Computed properties of La2Pd2ZnCd (P-6m2)

La2Pd2ZnCd was built from LaPdZn (P63/mmc) by making a 1 + 1 superlattice of Zn and Cd (0001) planes.

How was it computed?
r2SCAN: meta-GGA DFT (our DFT code), gave the structure
HSE06: hybrid DFT (our DFT code), relaxed for itself
PBEsol: plane-wave DFT (our DFT code), relaxed for itself

Computing times, on virtual CPUs of a shared Intel Xeon server
Method | k-points | One run
r2SCAN (our DFT code) | 10×10×5 | 2.5 min on 1 CPU
r2SCAN (VASP) | 10×10×5 | not given
PBEsol (our DFT code) | 10×10×5 | 69 s on 1 CPU
r2SCAN+SOC (our DFT code) | 10×10×5 | 4.5 min on 1 CPU
r2SCAN-L (VASP) | 10×10×5 | not given
HSE06 (our DFT code) | 10×10×5 | 3.4 min on 8 CPUs
One run is the wall time to compute the 6-atom cell from scratch, at fixed geometry with those k-points, plus any analysis of its bands, orbitals and charges, which differs between methods.

A machine-learned potential finds that this structure, once disturbed, distorts and gains at least 53 meV per atom. HSE06 tends to make a metal's bands too wide and its moments too large, so a GGA is often nearer to measurement. The density of states is a broadened average over interpolated bands, and can be 20% or more from the value at the Fermi level itself.

Where are the atoms?
data_La2Pd2ZnCd
_symmetry_space_group_name_H-M 'P-6m2'
_symmetry_Int_Tables_number 187
_cell_length_a 4.612
_cell_length_b 4.612
_cell_length_c 7.704
_cell_angle_alpha 90
_cell_angle_beta 90
_cell_angle_gamma 120
loop_
_atom_site_label
_atom_site_fract_x
_atom_site_fract_y
_atom_site_fract_z
Cd1 0.3333 0.6667 0.5
Zn1 0.6667 0.3333 0
Pd1 0.3333 0.6667 0
Pd2 0.6667 0.3333 0.5
La1 0 0 0.2378

What does the calculation predict?
Property | Method and value
Formation energy (eV/atom) | r2SCAN gives −0.658, HSE06 gives −0.725, PBEsol gives −0.588
Volume per atom (Å³) | r2SCAN gives 23.65, HSE06 gives 23.90, PBEsol gives 22.43
Density of states within 0.4 eV of E_F (states/eV per atom) | r2SCAN gives 0.68, HSE06 gives 0.60, PBEsol gives 0.72

It has no band gap in r2SCAN. It has none in HSE06 either.

What is known of its stability?
At 0 K, PBEsol finds no imaginary vibration at the zone centre, though the machine-learned potential PET-MAD-S 1.6 finds it unstable, with imaginary vibration in a supercell of 48 atoms (down to 42i cm⁻¹).